Computed properties of La2CdSi (Fm-3m)

This crystal was built from La2AgSi (Fm-3m) by replacing Ag by Cd.

Our DFT code relaxed the cell in r2SCAN, with our DFT code's soft PAW datasets, plane waves to 500 eV, Gaussian smearing of 0.1 eV. A copy was also relaxed with PBEsol (our DFT code).

Computing times, on virtual CPUs of a shared AMD EPYC server
Method | k-points | One run
r2SCAN (our DFT code) | 8×8×8 | 24 s on 1 CPU
PBEsol (our DFT code) | 8×8×8 | 14 s on 1 CPU
MS0 (VASP) | 8×8×8 | not given
r2SCAN+D3(BJ) (VASP) | 8×8×8 | not given
HSE06 (our DFT code) | 7×7×7 | 33 s on 4 CPUs
One run is the wall time to compute the 4-atom cell from scratch, at fixed geometry with those k-points, plus any analysis of its bands, orbitals and charges, which differs between methods.

The plasma energy is the unscreened one, from the bands' slopes on the Fermi surface, which was sampled on a fine grid of its own, and not on the k-mesh. It is not the plasmon's energy, which is shifted by transitions between bands. Among metals that have been measured, Drude fits to optical data mostly come within 10% of such values for simple and noble metals. They are up to about 40% lower for transition metals and their compounds, and lower still for strongly correlated ones. The resistivity is only the part that phonons cause in a perfect, ordered crystal, by the Boltzmann equation with harmonic phonons and no thermal expansion. In tests, half of 74 compounds measured 1.1 to 2 times r2SCAN's value, or 1.2 to 2.1 times PBEsol's, in part from their defects. A quarter measured more, carbides often several times as much, and a few about a third less than was computed.

The crystal is cubic (Fm-3m). Its primitive cell in fractional coordinates:
a, b, c = 5.382, 5.382, 5.382 Å; α, β, γ = 60°, 60°, 60°
Si 0.5 0.5 0.5
Cd 0 0 0
La 0.25 0.25 0.25
La 0.75 0.75 0.75

Method | Formation energy (eV/atom) | Volume per atom (Å³) | Resistivity from phonons at 300 K (mean over directions), in μΩ cm | Drude plasma energy (mean over directions), in eV
r2SCAN | −0.467 | 27.55 | 57.3 | 3.66
PBEsol | −0.431 | 26.24 | 55.6 | 3.61

It has no band gap in r2SCAN, and the states at the Fermi level are mainly La d. It has none in HSE06 either. Local-orbital BLYP in the program SIESTA disagrees on the volume per atom, giving 29.57 Å³.

At 0 K, r2SCAN finds no imaginary vibration in a supercell of 32 atoms.